Relaxed structures: LaPtGe3

In LaPtGe3, every La atom was replaced by Sr, Y or Lu. Each began in the structure of LaPtGe3, and the atoms and the lattice relaxed within its symmetry.

LaPtGe3 (I4mm), relaxed in LDA (GPAW):
{"group": "I4mm", "cell": {"a": 4.464, "c": 9.746}, "sites": [["Ge", "2a", 0, 0, 0.4058], ["Ge", "4b", 0, 0.5, 0.2617], ["La", "2a", 0, 0, 0.0003], ["Pt", "2a", 0, 0, 0.6542]]}

LaPtGe3 (I4mm), relaxed in r2SCAN-L (VASP):
{"group": "I4mm", "cell": {"a": 4.565, "c": 9.904}, "sites": [["Ge", "2a", 0, 0, 0.405], ["Ge", "4b", 0, 0.5, 0.2616], ["La", "2a", 0, 0, 0.0006], ["Pt", "2a", 0, 0, 0.6549]]}

SrPtGe3 (I4mm), relaxed in LDA (GPAW):
{"group": "I4mm", "cell": {"a": 4.447, "c": 9.98}, "sites": [["Ge", "2a", 0, 0, 0.4068], ["Ge", "4b", 0, 0.5, 0.2607], ["Pt", "2a", 0, 0, 0.6508], ["Sr", "2a", 0, 0, 0.0046]]}

SrPtGe3 (I4mm), relaxed in r2SCAN-L (VASP):
{"group": "I4mm", "cell": {"a": 4.553, "c": 10.129}, "sites": [["Ge", "2a", 0, 0, 0.4048], ["Ge", "4b", 0, 0.5, 0.2609], ["Pt", "2a", 0, 0, 0.6512], ["Sr", "2a", 0, 0, 0.0059]]}

YPtGe3 (I4mm), relaxed in PBEsol (our DFT code):
{"group": "I4mm", "cell": {"a": 4.421, "c": 9.782}, "sites": [["Ge", "2a", 0, 0, 0.4072], ["Ge", "4b", 0, 0.5, 0.2633], ["Pt", "2a", 0, 0, 0.6516], ["Y", "2a", 0, 0, 0.9983]]}

YPtGe3 (I4mm), relaxed in LDA (GPAW):
{"group": "I4mm", "cell": {"a": 4.392, "c": 9.676}, "sites": [["Ge", "2a", 0, 0, 0.4069], ["Ge", "4b", 0, 0.5, 0.2634], ["Pt", "2a", 0, 0, 0.6519], ["Y", "2a", 0, 0, 0.998]]}

YPtGe3 (I4mm), relaxed in r2SCAN-L (VASP):
{"group": "I4mm", "cell": {"a": 4.485, "c": 9.829}, "sites": [["Ge", "2a", 0, 0, 0.4073], ["Ge", "4b", 0, 0.5, 0.2636], ["Pt", "2a", 0, 0, 0.6532], ["Y", "2a", 0, 0, 0.9959]]}

LuPtGe3 (I4mm), unstable to distortion according to a learned potential, relaxed in PBEsol (our DFT code):
{"group": "I4mm", "cell": {"a": 4.395, "c": 9.761}, "sites": [["Ge", "2a", 0, 0, 0.4065], ["Ge", "4b", 0, 0.5, 0.2642], ["Lu", "2a", 0, 0, 0.9991], ["Pt", "2a", 0, 0, 0.6497]]}

LuPtGe3 (I4mm), unstable to distortion according to a learned potential, relaxed in LDA (GPAW):
{"group": "I4mm", "cell": {"a": 4.366, "c": 9.64}, "sites": [["Ge", "2a", 0, 0, 0.4063], ["Ge", "4b", 0, 0.5, 0.2644], ["Lu", "2a", 0, 0, 0.9981], ["Pt", "2a", 0, 0, 0.6504]]}

LuPtGe3 (I4mm), unstable to distortion according to a learned potential, relaxed in r2SCAN-L (VASP):
{"group": "I4mm", "cell": {"a": 4.47, "c": 9.777}, "sites": [["Ge", "2a", 0, 0, 0.4068], ["Ge", "4b", 0, 0.5, 0.2645], ["Lu", "2a", 0, 0, 0.9954], ["Pt", "2a", 0, 0, 0.6526]]}

LuPtGe3 (I4mm), held on the lattice of LaPtGe3, relaxed in r2SCAN (our DFT code):
{"group": "I4mm", "cell": {"a": 4.533, "c": 9.883}, "sites": [["Ge", "2a", 0, 0, 0.4109], ["Ge", "4b", 0, 0.5, 0.264], ["Lu", "2a", 0, 0, 0.9876], ["Pt", "2a", 0, 0, 0.6572]]}

LuPtGe3 (I4mm), held on the lattice of LaPtGe3, relaxed in PBEsol (our DFT code):
{"group": "I4mm", "cell": {"a": 4.494, "c": 9.834}, "sites": [["Ge", "2a", 0, 0, 0.4087], ["Ge", "4b", 0, 0.5, 0.2637], ["Lu", "2a", 0, 0, 0.9934], ["Pt", "2a", 0, 0, 0.6541]]}

LuPtGe3 (I4mm), held on the lattice of LaPtGe3, relaxed in LDA (GPAW):
{"group": "I4mm", "cell": {"a": 4.464, "c": 9.746}, "sites": [["Ge", "2a", 0, 0, 0.4089], ["Ge", "4b", 0, 0.5, 0.264], ["Lu", "2a", 0, 0, 0.9922], ["Pt", "2a", 0, 0, 0.6546]]}

LuPtGe3 (I4mm), held on the lattice of LaPtGe3, relaxed in r2SCAN-L (VASP):
{"group": "I4mm", "cell": {"a": 4.565, "c": 9.897}, "sites": [["Ge", "2a", 0, 0, 0.4099], ["Ge", "4b", 0, 0.5, 0.2644], ["Lu", "2a", 0, 0, 0.9881], ["Pt", "2a", 0, 0, 0.657]]}
